Computed properties of AuGe4P2 (C2/m)

AuGe4P2 was derived from AuSn4P2 (C2/m) by replacing Sn by Ge.

We optimised the atoms and lattice with plane-wave r2SCAN in our DFT code, keeping the symmetry. For comparison we relaxed it with PBEsol (our DFT code), the machine-learned potential SevenNet-0 and SG4 (VASP).

Computing times, on virtual CPUs of a shared AMD EPYC server
Method | k-points | One run
r2SCAN (our DFT code) | 10×6×10 | 2 min on 1 CPU
PBEsol (our DFT code) | 10×6×10 | 80 s on 1 CPU
SG4 (VASP) | 10×6×10 | not given
HSE06 (our DFT code) | 8×5×8 | 70 s on 6 CPUs
SevenNet-0 | n/a | under 1 s on 1 CPU
One run is the wall time to compute the 7-atom cell from scratch, at fixed geometry with those k-points, plus any analysis of its bands, orbitals and charges, which differs between methods.

The formation energy's elemental references include orthorhombic P. SG4 is a GGA for solids, built on the semiclassical atom's expansion to fourth order. The density of states is a broadened average over interpolated bands, and can be 20% or more from the value at the Fermi level itself.

The crystal is monoclinic (C2/m). Its primitive cell in POSCAR format:
AuGe4P2
1.0
0 3.5375 0
-2.378 0 5.7986
6.7631 -1.7688 0.0382
P Ge Au
2 4 1
Direct
0.3164 0.3429 0.6329
0.6836 0.6571 0.3671
0.0737 0.6898 0.1475
0.9263 0.3102 0.8525
0.351 0.7549 0.702
0.649 0.2451 0.298
0 0 0

Property | r2SCAN | PBEsol | SevenNet-0 | SG4
Formation energy (eV/atom) | 0.098 | 0.019 | −0.021 | 0.009
Volume per atom (Å³) | 19.86 | 19.38 | 19.98 | 19.01
Bulk modulus (GPa) | n/a | n/a | 61 | n/a
Density of states at E_F (states/eV per atom) | 0.27 | 0.29 | n/a | 0.29

It has no band gap in r2SCAN, and the states at the Fermi level are mainly Ge p. It has none in HSE06 either.

At 0 K, SevenNet-0 finds no imaginary vibration in a supercell of 28 atoms. In r2SCAN it is unstable against its elements.